Relaxed structures: Cr2Te3

Films of Cr2Te3 with (11-20) faces were cut to different thicknesses. Each has the bulk's composition, and bare surfaces. The in-plane lattice was held at the bulk's, and all atoms relaxed.

The (11-20) surface of Cr2Te3 (R-3), 6.8 Å film, spin-polarized, relaxed in PBEsol:
20
Lattice="9.8361 0.0011 0 -0.5235 7.1184 0 0 0 18.6766" pbc="T T F"
Te 3.919 1.352 6.612
Te 7.096 3.874 6.565
Te 0.121 6.072 6.581
Cr 9.527 3.711 7.745
Cr 1.64 1.12 7.864
Cr 4.79 3.418 7.894
Cr 7.794 5.912 8.08
Te 5.166 6.044 8.483
Te 8.807 1.329 8.636
Te 2.19 3.669 8.629
Te 5.685 2.232 10.04
Te 1.943 7.009 10.047
Te 8.803 4.635 10.194
Cr 6.175 4.767 10.596
Cr 9.703 0.142 10.783
Cr 3.016 2.439 10.813
Cr 4.442 6.968 10.931
Te 0.738 2.208 12.065
Te 4.011 4.606 12.096
Te 6.873 6.805 12.111

The (11-20) surface of Cr2Te3 (R-3), 10.2 Å film, spin-polarized, relaxed in PBEsol:
30
Lattice="9.8361 0.0011 0 -0.5235 7.1184 0 0 0 22.0604" pbc="T T F"
Te 0.181 5.961 6.511
Te 4.029 1.164 6.614
Te 7.121 3.738 6.555
Cr 1.691 1.047 7.727
Cr 4.739 3.388 7.73
Cr 9.529 3.649 7.798
Cr 7.758 5.934 7.857
Te 8.945 1.219 8.745
Te 2.219 3.551 8.658
Te 5.247 5.911 8.74
Te 5.631 2.351 9.947
Te 1.938 7.061 9.947
Te 8.67 4.734 10.056
Cr 0 0 11.03
Cr 4.918 0.001 11.03
Cr 3.102 2.411 10.966
Cr 6.21 4.708 11.094
Te 0.642 2.386 12.005
Te 7.375 0.059 12.114
Te 3.681 4.768 12.114
Te 4.066 1.208 13.32
Te 0.368 5.901 13.316
Te 7.093 3.568 13.403
Cr 1.555 1.186 14.203
Cr -0.217 3.47 14.262
Cr 4.574 3.731 14.33
Cr 7.622 6.073 14.334
Te 5.283 5.955 15.446
Te 9.131 1.158 15.549
Te 2.192 3.382 15.505

The (11-20) surface of Cr2Te3 (R-3), 13.5 Å film, spin-polarized, relaxed in PBEsol:
40
Lattice="9.8361 0.0011 0 -0.5235 7.1184 0 0 0 25.4441" pbc="T T F"
Te 0.187 5.982 6.522
Te 3.998 1.173 6.62
Te 7.118 3.746 6.561
Cr 4.736 3.379 7.75
Cr 1.685 1.05 7.774
Cr 9.533 3.667 7.789
Cr 7.756 5.949 7.857
Te 2.216 3.553 8.69
Te 5.237 5.907 8.726
Te 8.927 1.245 8.751
Te 5.61 2.302 9.947
Te 8.694 4.757 10.047
Te 1.951 7.034 9.966
Cr 0.011 0.049 11.01
Cr 3.073 2.379 10.986
Cr 6.222 4.671 11.026
Cr 4.425 7.05 11.066
Te 7.405 0.001 12.146
Te 0.652 2.385 12.153
Te 3.746 4.689 12.173
Te 4.004 1.175 13.291
Te 7.088 3.56 13.298
Te 0.386 5.989 13.271
Cr 4.645 3.511 14.434
Cr 9.544 3.629 14.378
Cr 7.747 6.008 14.418
Cr 1.583 1.181 14.458
Te 5.275 5.922 15.397
Te 8.883 1.258 15.497
Te 2.182 3.645 15.478
Te 5.565 2.316 16.693
Te 8.732 4.772 16.718
Te 2.441 0.006 16.754
Cr 6.213 4.731 17.587
Cr 9.757 0.182 17.694
Cr 2.972 2.51 17.67
Cr 4.435 7.012 17.655
Te 0.659 2.387 18.824
Te 3.946 4.696 18.922
Te 6.851 6.933 18.883
